Computed properties of SnGeSb4S8 (R-3m)

This crystal was derived from SnGeSb4Te8 (R-3m; itself made from SnSb2Te4 by substitution) by replacing Te by S.

The DFT code relaxed the cell in rVV10, with the DFT code's soft PAW datasets, plane waves to 420 eV, Gaussian smearing of 0.02 eV. That geometry also served for r2SCAN.

Computing times, on virtual CPUs of a shared Intel Xeon (Granite Rapids) server
Method | k-points | One run
rVV10 | 7×7×7 | 2.3 min on 2 CPUs
r2SCAN | 7×7×7 | 3.6 min on 1 CPU
One run is the wall time to compute the 14-atom cell from scratch, at fixed geometry with those k-points, plus any analysis of its bands, orbitals and charges, which differs between methods.

The formation energy's elemental references include the S8 molecule. The geometry comes from the rVV10 functional, which tends to make lattice constants too large, by up to about 3%.

{"space_group": "R-3m (No. 166, hexagonal axes)", "abc_angstrom": [3.983, 3.983, 75.241], "angles": [90, 90, 120], "sites": [["Ge", "3b", 0, 0, 0.5], ["Sn", "3a", 0, 0, 0], ["Sb", "6c", 0, 0, 0.2851], ["Sb", "6c", 0, 0, 0.212], ["S", "6c", 0, 0, 0.4357], ["S", "6c", 0, 0, 0.0671], ["S", "6c", 0, 0, 0.3569], ["S", "6c", 0, 0, 0.146]]}

Sn has 6 S at 2.90 Å; Ge has 6 S at 2.77 Å; Sb has 6 S at 2.70 to 2.96 Å.

Band gap (eV): rVV10 gives 0.39, r2SCAN gives 0.53
Formation energy (eV/atom): rVV10 gives −0.398
Volume per atom (Å³): rVV10 gives 24.61
Harmonic-mean electron mass (m_e): rVV10 gives 0.228, r2SCAN gives 0.250

In rVV10 the gap is direct; the valence edge is mainly S p; the conduction edge is mainly Sb p, Ge p and S s.